Relaxed structures: RuAl

Shear strain was applied to RuAl between [001] and [110]. The strain is the decrease of the right angle between them, in hundredths of a radian. Only the atoms relaxed in the strained cells.

RuAl (Pm-3m), relaxed in r2SCAN (our DFT code):
{"group": "Pm-3m", "cell": {"a": 2.982}, "sites": [["Al", "1b", 0.5, 0.5, 0.5], ["Ru", "1a", 0, 0, 0]]}

RuAl (Pm-3m), relaxed in AM05 (VASP):
{"group": "Pm-3m", "cell": {"a": 2.974}, "sites": [["Al", "1b", 0.5, 0.5, 0.5], ["Ru", "1a", 0, 0, 0]]}

RuAl (Pm-3m), relaxed in OFR2 (VASP):
{"group": "Pm-3m", "cell": {"a": 2.976}, "sites": [["Al", "1b", 0.5, 0.5, 0.5], ["Ru", "1a", 0, 0, 0]]}

RuAl (Pm-3m), relaxed in LAK (VASP):
{"group": "Pm-3m", "cell": {"a": 3.011}, "sites": [["Al", "1b", 0.5, 0.5, 0.5], ["Ru", "1a", 0, 0, 0]]}

RuAl (Pm-3m), relaxed in HISS (our DFT code):
{"group": "Pm-3m", "cell": {"a": 2.963}, "sites": [["Al", "1b", 0.5, 0.5, 0.5], ["Ru", "1a", 0, 0, 0]]}

RuAl (Pm-3m), relaxed in HSE06 (our DFT code):
{"group": "Pm-3m", "cell": {"a": 2.972}, "sites": [["Al", "1b", 0.5, 0.5, 0.5], ["Ru", "1a", 0, 0, 0]]}

RuAl (Pm-3m), +1.5% shear strain between [001] and [110], relaxed in r2SCAN (our DFT code):
{"group": "C2/m", "cell": {"a": 4.218, "b": 4.217, "c": 2.982, "beta": 90.86}, "sites": [["Al", "2d", 0, 0.5, 0.5], ["Ru", "2a", 0, 0, 0]]}

RuAl (Pm-3m), +1.5% shear strain between [001] and [110], relaxed in PBEsol (GPAW):
{"group": "C2/m", "cell": {"a": 4.215, "b": 4.214, "c": 2.98, "beta": 90.86}, "sites": [["Al", "2d", 0, 0.5, 0.5], ["Ru", "2a", 0, 0, 0]]}

RuAl (Pm-3m), +1.5% shear strain between [001] and [110], relaxed in AM05 (VASP):
{"group": "C2/m", "cell": {"a": 4.206, "b": 4.206, "c": 2.974, "beta": 90.86}, "sites": [["Al", "2d", 0, 0.5, 0.5], ["Ru", "2a", 0, 0, 0]]}

RuAl (Pm-3m), +1.5% shear strain between [001] and [110], relaxed in OFR2 (VASP):
{"group": "C2/m", "cell": {"a": 4.209, "b": 4.209, "c": 2.977, "beta": 90.86}, "sites": [["Al", "2d", 0, 0.5, 0.5], ["Ru", "2a", 0, 0, 0]]}

RuAl (Pm-3m), +1.5% shear strain between [001] and [110], relaxed in LAK (VASP):
{"group": "C2/m", "cell": {"a": 4.258, "b": 4.258, "c": 3.011, "beta": 90.86}, "sites": [["Al", "2d", 0, 0.5, 0.5], ["Ru", "2a", 0, 0, 0]]}

RuAl (Pm-3m), +1.5% shear strain between [001] and [110], relaxed in HISS (our DFT code):
{"group": "C2/m", "cell": {"a": 4.19, "b": 4.19, "c": 2.963, "beta": 90.86}, "sites": [["Al", "2d", 0, 0.5, 0.5], ["Ru", "2a", 0, 0, 0]]}

RuAl (Pm-3m), +1.5% shear strain between [001] and [110], relaxed in HSE06 (our DFT code):
{"group": "C2/m", "cell": {"a": 4.204, "b": 4.204, "c": 2.973, "beta": 90.86}, "sites": [["Al", "2d", 0, 0.5, 0.5], ["Ru", "2a", 0, 0, 0]]}

RuAl (Pm-3m), +3% shear strain between [001] and [110], relaxed in r2SCAN (our DFT code):
{"group": "C2/m", "cell": {"a": 4.218, "b": 4.217, "c": 2.983, "beta": 91.72}, "sites": [["Al", "2d", 0, 0.5, 0.5], ["Ru", "2a", 0, 0, 0]]}

RuAl (Pm-3m), +3% shear strain between [001] and [110], relaxed in PBEsol (GPAW):
{"group": "C2/m", "cell": {"a": 4.215, "b": 4.214, "c": 2.98, "beta": 91.72}, "sites": [["Al", "2d", 0, 0.5, 0.5], ["Ru", "2a", 0, 0, 0]]}

RuAl (Pm-3m), +3% shear strain between [001] and [110], relaxed in AM05 (VASP):
{"group": "C2/m", "cell": {"a": 4.207, "b": 4.206, "c": 2.975, "beta": 91.72}, "sites": [["Al", "2d", 0, 0.5, 0.5], ["Ru", "2a", 0, 0, 0]]}

RuAl (Pm-3m), +3% shear strain between [001] and [110], relaxed in OFR2 (VASP):
{"group": "C2/m", "cell": {"a": 4.21, "b": 4.209, "c": 2.977, "beta": 91.72}, "sites": [["Al", "2d", 0, 0.5, 0.5], ["Ru", "2a", 0, 0, 0]]}

RuAl (Pm-3m), +3% shear strain between [001] and [110], relaxed in LAK (VASP):
{"group": "C2/m", "cell": {"a": 4.258, "b": 4.258, "c": 3.011, "beta": 91.72}, "sites": [["Al", "2d", 0, 0.5, 0.5], ["Ru", "2a", 0, 0, 0]]}

RuAl (Pm-3m), +3% shear strain between [001] and [110], relaxed in HISS (our DFT code):
{"group": "C2/m", "cell": {"a": 4.19, "b": 4.19, "c": 2.963, "beta": 91.72}, "sites": [["Al", "2d", 0, 0.5, 0.5], ["Ru", "2a", 0, 0, 0]]}

RuAl (Pm-3m), +3% shear strain between [001] and [110], relaxed in HSE06 (our DFT code):
{"group": "C2/m", "cell": {"a": 4.204, "b": 4.204, "c": 2.973, "beta": 91.72}, "sites": [["Al", "2d", 0, 0.5, 0.5], ["Ru", "2a", 0, 0, 0]]}

RuAl (Pm-3m), +4.5% shear strain between [001] and [110], relaxed in r2SCAN (our DFT code):
{"group": "C2/m", "cell": {"a": 4.219, "b": 4.217, "c": 2.983, "beta": 92.58}, "sites": [["Al", "2d", 0, 0.5, 0.5], ["Ru", "2a", 0, 0, 0]]}

RuAl (Pm-3m), +4.5% shear strain between [001] and [110], relaxed in PBEsol (GPAW):
{"group": "C2/m", "cell": {"a": 4.215, "b": 4.214, "c": 2.981, "beta": 92.58}, "sites": [["Al", "2d", 0, 0.5, 0.5], ["Ru", "2a", 0, 0, 0]]}

RuAl (Pm-3m), +4.5% shear strain between [001] and [110], relaxed in AM05 (VASP):
{"group": "C2/m", "cell": {"a": 4.207, "b": 4.206, "c": 2.975, "beta": 92.58}, "sites": [["Al", "2d", 0, 0.5, 0.5], ["Ru", "2a", 0, 0, 0]]}

RuAl (Pm-3m), +4.5% shear strain between [001] and [110], relaxed in OFR2 (VASP):
{"group": "C2/m", "cell": {"a": 4.21, "b": 4.209, "c": 2.977, "beta": 92.58}, "sites": [["Al", "2d", 0, 0.5, 0.5], ["Ru", "2a", 0, 0, 0]]}

RuAl (Pm-3m), +4.5% shear strain between [001] and [110], relaxed in LAK (VASP):
{"group": "C2/m", "cell": {"a": 4.259, "b": 4.258, "c": 3.011, "beta": 92.58}, "sites": [["Al", "2d", 0, 0.5, 0.5], ["Ru", "2a", 0, 0, 0]]}

RuAl (Pm-3m), +4.5% shear strain between [001] and [110], relaxed in HISS (our DFT code):
{"group": "C2/m", "cell": {"a": 4.191, "b": 4.19, "c": 2.963, "beta": 92.58}, "sites": [["Al", "2d", 0, 0.5, 0.5], ["Ru", "2a", 0, 0, 0]]}

RuAl (Pm-3m), +4.5% shear strain between [001] and [110], relaxed in HSE06 (our DFT code):
{"group": "C2/m", "cell": {"a": 4.205, "b": 4.204, "c": 2.973, "beta": 92.58}, "sites": [["Al", "2d", 0, 0.5, 0.5], ["Ru", "2a", 0, 0, 0]]}
